Relaxed structures: Re3MoO12

In Re3MoO12, one Re atom in 6 (site 1 of 2) was replaced by V, Nb or Ta. All runs used one cell of 32 atoms, in which the atoms and the lattice relaxed.

V substituting for Re (site 1 of 2) in Re3MoO12 (Pmmm), 1 in 6, relaxed in r2SCAN (VASP):
32
Lattice="0.0009 3.81 5.3 0.0009 3.81 -5.3 -10.6 -3.8126 0" pbc="T T T"
O -9.286 -0.001 -3.99
O -1.333 3.822 -3.998
O -0.026 1.933 -2.661
Re -0.035 3.923 -2.716
O -5.289 1.939 -2.611
Mo -5.241 0.188 -2.526
O -9.291 0 -1.341
O -6.639 -0.016 -1.314
O -3.948 -0.024 -1.306
O -6.642 3.816 -1.33
O -3.95 3.84 -1.322
O -1.331 3.802 -1.33
O -7.976 -1.928 -0.007
V -2.595 -0.257 -0.007
Re -8.022 -0.117 -0.007
O -7.953 1.875 -0.007
O -2.664 1.882 -0.007
Re -2.674 3.619 -0.007
Re -7.87 3.694 -0.007
O -2.595 5.707 -0.007
O -9.291 0 1.327
O -6.639 -0.016 1.299
O -3.948 -0.024 1.291
O -6.642 3.816 1.315
O -3.95 3.84 1.308
O -1.331 3.802 1.315
Mo -5.241 0.188 2.512
O -5.289 1.939 2.597
O -0.026 1.933 2.647
Re -0.035 3.923 2.702
O -9.286 -0.001 3.975
O -1.333 3.822 3.984

V substituting for Re (site 1 of 2) in Re3MoO12 (Pmmm), 1 in 6, relaxed in PBEsol (VASP):
32
Lattice="0.0016 3.7872 5.3068 0.0016 3.7872 -5.3068 -10.6124 -3.7917 0" pbc="T T T"
O -9.292 -0.004 -3.997
O -1.336 3.782 -4.007
O -0.025 1.915 -2.657
Re -0.034 3.849 -2.714
O -5.294 1.926 -2.63
Mo -5.25 0.155 -2.545
O -9.305 0.002 -1.345
O -6.648 -0.005 -1.315
O -3.954 -0.019 -1.306
O -6.638 3.797 -1.337
O -3.956 3.805 -1.33
O -1.332 3.782 -1.334
O -7.979 -1.908 -0.007
V -2.611 -0.232 -0.007
Re -8.016 -0.055 -0.007
O -7.961 1.872 -0.007
O -2.654 1.861 -0.007
Re -2.676 3.62 -0.007
Re -7.885 3.732 -0.007
O -2.618 5.668 -0.007
O -9.305 0.002 1.331
O -6.648 -0.005 1.301
O -3.954 -0.019 1.291
O -6.638 3.797 1.322
O -3.956 3.805 1.315
O -1.332 3.782 1.319
Mo -5.25 0.155 2.53
O -5.294 1.926 2.615
O -0.025 1.915 2.642
Re -0.034 3.849 2.699
O -9.292 -0.004 3.982
O -1.336 3.782 3.992

Nb substituting for Re (site 1 of 2) in Re3MoO12 (Pmmm), 1 in 6, relaxed in PBEsol (VASP):
32
Lattice="-0.0003 3.8026 5.3512 -0.0003 3.8026 -5.3512 -10.7004 -3.8019 0" pbc="T T T"
O -9.373 0.003 -3.996
O -1.309 3.798 -3.963
O -5.407 1.878 -2.653
Mo -5.363 3.645 -2.685
Re -0.004 3.771 -2.66
O -10.688 -1.901 -2.646
O -4.063 0.003 -1.364
O -9.367 0.03 -1.317
O -6.727 -0.008 -1.323
O -6.73 3.826 -1.31
O -4.021 3.8 -1.312
O -1.33 3.829 -1.32
O -8.068 -1.868 0.011
Re -8.037 0.081 0.011
Nb -2.682 0.09 0.011
O -8.028 1.932 0.011
O -2.653 1.984 0.011
Re -8.025 3.885 0.011
Re -2.703 3.871 0.011
O -2.687 5.685 0.011
O -9.367 0.03 1.339
O -6.727 -0.008 1.345
O -6.73 3.826 1.332
O -4.021 3.8 1.334
O -1.33 3.829 1.342
O -4.063 0.003 1.385
O -10.688 -1.901 2.667
O -5.407 1.878 2.674
Mo -5.363 3.645 2.706
Re -0.004 3.771 2.682
O -9.373 0.003 4.017
O -1.309 3.798 3.985

Ta substituting for Re (site 1 of 2) in Re3MoO12 (Pmmm), 1 in 6, relaxed in r2SCAN (VASP):
32
Lattice="-0.0004 3.8252 5.3412 -0.0004 3.8252 -5.3412 -10.6843 -3.824 0" pbc="T T T"
O -9.35 0.02 -4
O -1.295 3.843 -3.966
Re -10.679 0.11 -2.666
O -5.393 1.94 -2.733
Mo -5.364 0.197 -2.64
O -10.66 1.928 -2.64
O -4.049 0.033 -1.375
O -9.346 -0.041 -1.329
O -6.712 0.037 -1.335
O -6.713 3.77 -1.32
O -4.001 3.799 -1.318
O -1.317 3.809 -1.333
O -7.976 -1.945 -0.002
Re -8.033 -0.136 -0.002
Ta -2.664 -0.137 -0.002
O -8.085 1.874 -0.002
O -2.642 1.928 -0.002
Re -8.006 3.683 -0.002
Re -2.705 3.716 -0.002
O -2.655 5.639 -0.002
O -9.346 -0.041 1.324
O -6.712 0.037 1.33
O -6.713 3.77 1.316
O -4.001 3.799 1.313
O -1.317 3.809 1.328
O -4.049 0.033 1.37
Mo -5.364 0.197 2.635
O -10.66 1.928 2.635
Re -10.679 0.11 2.661
O -5.393 1.94 2.728
O -9.35 0.02 3.996
O -1.295 3.843 3.961

Ta substituting for Re (site 1 of 2) in Re3MoO12 (Pmmm), 1 in 6, relaxed in PBEsol (VASP):
32
Lattice="0.0005 3.8006 5.3536 0.0005 3.8006 -5.3536 -10.7066 -3.8021 0" pbc="T T T"
O -9.37 -0.005 -4.009
O -1.3 3.807 -3.977
Re -10.699 0.016 -2.671
Mo -5.365 0.154 -2.661
O -10.684 1.895 -2.66
O -5.404 1.923 -2.687
O -4.06 -0.005 -1.38
O -9.363 -0.03 -1.331
O -6.723 0.008 -1.339
O -6.724 3.782 -1.324
O -4.014 3.811 -1.324
O -1.321 3.775 -1.334
O -8.026 -1.928 -0.002
Re -8.034 -0.07 -0.002
Ta -2.676 -0.054 -0.002
O -8.062 1.87 -0.002
O -2.682 1.93 -0.002
Re -8.024 3.729 -0.002
Re -2.7 3.758 -0.002
O -2.64 5.624 -0.002
O -9.363 -0.03 1.326
O -6.723 0.008 1.334
O -6.724 3.782 1.319
O -4.014 3.811 1.319
O -1.321 3.775 1.329
O -4.06 -0.005 1.375
Re -10.699 0.016 2.666
Mo -5.365 0.154 2.656
O -10.684 1.895 2.655
O -5.404 1.923 2.682
O -9.37 -0.005 4.004
O -1.3 3.807 3.972
